Relaxed structures: MgLaSb2

One point defect at a time was put into MgLaSb2: Mg vacancy; Mg-on-Sb antisite (8-fold site); Sb vacancy (4-fold site). The perfect cell has 32 atoms. Its lattice was held, and the atoms relaxed.

A neutral Mg vacancy in MgLaSb2 (P4/nmm), 32-atom cell, relaxed in r2SCAN:
{"group": "I-4m2", "cell": {"a": 8.993, "c": 22.483}, "sites": [["La", "8i", 0, 0.2481, 0.8579], ["La", "8i", 0, 0.2529, 0.3576], ["Mg", "2b", 0, 0, 0.5], ["Mg", "4f", 0, 0.5, 0.0048], ["Mg", "8g", 0.2343, 0.2343, 0], ["Sb", "2c", 0, 0.5, 0.25], ["Sb", "2d", 0, 0.5, 0.75], ["Sb", "4e", 0, 0, 0.2505], ["Sb", "8h", 0.2497, 0.2503, 0.75], ["Sb", "8i", 0, 0.2505, 0.0845], ["Sb", "8i", 0, 0.2529, 0.5784]]}

A neutral Mg vacancy in MgLaSb2 (P4/nmm), 32-atom cell, relaxed in PBEsol:
{"group": "I-4m2", "cell": {"a": 8.862, "c": 22.026}, "sites": [["La", "8i", 0, 0.2493, 0.8603], ["La", "8i", 0, 0.2518, 0.3601], ["Mg", "2b", 0, 0, 0.5], ["Mg", "4f", 0, 0.5, 0.0046], ["Mg", "8g", 0.2336, 0.2336, 0], ["Sb", "2c", 0, 0.5, 0.25], ["Sb", "2d", 0, 0.5, 0.75], ["Sb", "4e", 0, 0, 0.2503], ["Sb", "8h", 0.25, 0.25, 0.75], ["Sb", "8i", 0, 0.2492, 0.0884], ["Sb", "8i", 0, 0.2524, 0.5826]]}

A neutral Mg-on-Sb antisite (8-fold site) in MgLaSb2 (P4/nmm), 32-atom cell, relaxed in r2SCAN:
{"group": "I-4m2", "cell": {"a": 8.993, "c": 22.483}, "sites": [["La", "8i", 0, 0.2492, 0.1062], ["La", "8i", 0, 0.2595, 0.6111], ["Mg", "2b", 0, 0, 0.5], ["Mg", "2c", 0, 0.5, 0.25], ["Mg", "2d", 0, 0.5, 0.75], ["Mg", "4e", 0, 0, 0.2523], ["Mg", "8h", 0.2444, 0.2556, 0.25], ["Sb", "2a", 0, 0, 0], ["Sb", "4f", 0, 0.5, 0.5004], ["Sb", "8g", 0.2384, 0.2384, 0.5], ["Sb", "8i", 0, 0.2464, 0.8293], ["Sb", "8i", 0, 0.247, 0.3352]]}

A neutral Mg-on-Sb antisite (8-fold site) in MgLaSb2 (P4/nmm), 32-atom cell, relaxed in PBEsol:
{"group": "I-4m2", "cell": {"a": 8.862, "c": 22.026}, "sites": [["La", "8i", 0, 0.25, 0.1098], ["La", "8i", 0, 0.2605, 0.6124], ["Mg", "2b", 0, 0, 0.5], ["Mg", "2c", 0, 0.5, 0.25], ["Mg", "2d", 0, 0.5, 0.75], ["Mg", "4e", 0, 0, 0.2536], ["Mg", "8h", 0.2427, 0.2573, 0.25], ["Sb", "2a", 0, 0, 0], ["Sb", "4f", 0, 0.5, 0.0001], ["Sb", "8g", 0.2421, 0.2421, 0.5], ["Sb", "8i", 0, 0.245, 0.3427], ["Sb", "8i", 0, 0.2453, 0.8336]]}

A neutral Sb vacancy (4-fold site) in MgLaSb2 (P4/nmm), 32-atom cell, relaxed in r2SCAN:
{"group": "I4mm", "cell": {"a": 8.993, "c": 22.483}, "sites": [["La", "2a", 0, 0, 0.1046], ["La", "2a", 0, 0, 0.6102], ["La", "4b", 0, 0.5, 0.1084], ["La", "8c", 0.2456, 0.2456, 0.391], ["Mg", "8d", 0, 0.2306, 0.7577], ["Mg", "8d", 0, 0.2569, 0.2473], ["Sb", "2a", 0, 0, 0.3269], ["Sb", "4b", 0, 0.5, 0.3307], ["Sb", "8c", 0.2499, 0.2499, 0.6673], ["Sb", "8d", 0, 0.2505, 0.4999], ["Sb", "8d", 0, 0.2519, 0.9976]]}

A neutral Sb vacancy (4-fold site) in MgLaSb2 (P4/nmm), 32-atom cell, relaxed in PBEsol:
{"group": "I4mm", "cell": {"a": 8.862, "c": 22.026}, "sites": [["La", "2a", 0, 0, 0.1114], ["La", "2a", 0, 0, 0.6078], ["La", "4b", 0, 0.5, 0.1105], ["La", "8c", 0.2462, 0.2462, 0.8889], ["Mg", "8d", 0, 0.2343, 0.2569], ["Mg", "8d", 0, 0.2559, 0.7478], ["Sb", "2a", 0, 0, 0.8326], ["Sb", "4b", 0, 0.5, 0.3361], ["Sb", "8c", 0.2499, 0.2499, 0.163], ["Sb", "8d", 0, 0.2503, 0.9998], ["Sb", "8d", 0, 0.2513, 0.4982]]}
